Relaxed structures: SnSi3

Biaxial strain was applied to SnSi3 in the (0001) plane. Positive strain is tensile. Indices refer to the conventional cell of the ordered crystal (R3m). On the cubic axes of the simpler crystal in which Si and Sn aren't told apart, (0001) is of the type {111}. The atoms and the rest of the lattice relaxed, so that the only stress is the imposed one.

SnSi3 (R3m), +1.5% biaxial strain in the (0001) plane, relaxed in PBEsol (ABINIT):
{"group": "R3m", "cell": {"a": 4.095, "c": 19.731}, "sites": [["Si", "3a", 0, 0, 0.1249], ["Si", "3a", 0, 0, 0.2437], ["Si", "3a", 0, 0, 0.7566], ["Sn", "3a", 0, 0, 0.6248]]}

SnSi3 (R3m), +3% biaxial strain in the (0001) plane, relaxed in PBEsol (ABINIT):
{"group": "R3m", "cell": {"a": 4.156, "c": 19.605}, "sites": [["Si", "3a", 0, 0, 0.2431], ["Si", "3a", 0, 0, 0.7557], ["Si", "3a", 0, 0, 0.8753], ["Sn", "3a", 0, 0, 0.3759]]}

SnSi3 (R3m), +4.5% biaxial strain in the (0001) plane, relaxed in PBEsol (ABINIT):
{"group": "R3m", "cell": {"a": 4.216, "c": 19.484}, "sites": [["Si", "3a", 0, 0, 0.2428], ["Si", "3a", 0, 0, 0.7551], ["Si", "3a", 0, 0, 0.8756], ["Sn", "3a", 0, 0, 0.3765]]}

SnSi3 (R3m), +4.5% biaxial strain in the (0001) plane, other dimensions held, relaxed in PBEsol (ABINIT):
{"group": "R3m", "cell": {"a": 4.216, "c": 19.865}, "sites": [["Si", "3a", 0, 0, 0.2433], ["Si", "3a", 0, 0, 0.7556], ["Si", "3a", 0, 0, 0.8749], ["Sn", "3a", 0, 0, 0.3761]]}
